Monoclinic Co3TlInO8 from first principles

Co3TlInO8 was derived from Co3In2O8 (C2/m) by replacing 50% of the In by Tl in an ordered pattern.

The geometry is from r2SCAN (our DFT code, 500 eV cutoff) under symmetry constraints. Values from PBEsol (our DFT code) follow a separate relaxation.

Computing times, on virtual CPUs of a shared AMD EPYC server
Method | k-points | One run
r2SCAN (our DFT code) | 7×7×7 | 4.1 min on 2 CPUs
PBEsol (our DFT code) | 7×7×7 | 2.7 min on 2 CPUs
OFR2 (VASP) | 7×7×7 | not given
r2SCAN+rVV10 (our DFT code) | 7×7×7 | 3 min on 2 CPUs
HSE06 (our DFT code) | 7×7×7 | 2.8 min on 16 CPUs
HSE12 (our DFT code) | 7×7×7 | 4.1 min on 16 CPUs
One run is the wall time to compute the 13-atom cell from scratch, at fixed geometry with those k-points, plus any analysis of its bands, orbitals and charges, which differs between methods.

r2SCAN often misses the gap of magnetic compounds like this one. The spins were started parallel, and another order may lie lower.

Property | Method and value
Formation energy (eV/atom) | r2SCAN gives −1.283, PBEsol gives −1.134
Spin moment per atom (μB) | r2SCAN gives 0.08, PBEsol gives 0.07
Volume per atom (Å³) | r2SCAN gives 10.67, PBEsol gives 10.67
Bulk modulus (GPa) | r2SCAN gives 180, PBEsol gives 175

It has no band gap in r2SCAN, and the states at the Fermi level are mainly Co d. PBEsol+DMFT in the program w2dynamics has no result, as its Monte Carlo chains stayed in different states.

At 0 K, PBEsol finds no imaginary vibration at the zone centre. Its r2SCAN energy of mixing from Co3In2O8 and Co3Tl2O8 in the C2/m structure is +5 meV/atom.

{"space_group": "Cm (No. 8)", "abc_angstrom": [10.51, 5.757, 4.866], "angles": [90, 109.56, 90], "sites": [["O", "2a", 0.0972, 0, 0.4071], ["O", "2a", 0.9013, 0, 0.5919], ["O", "2a", 0.3968, 0, 0.5402], ["O", "2a", 0.6035, 0, 0.4409], ["O", "4b", 0.1069, 0.226, 0.8967], ["O", "4b", 0.3912, 0.2858, 0.1116], ["Co", "2a", 0.0001, 0, 0.0009], ["Co", "4b", 0.0007, 0.2536, 0.5003], ["Tl", "2a", 0.2816, 0, 0.8351], ["In", "2a", 0.7219, 0, 0.1668]]}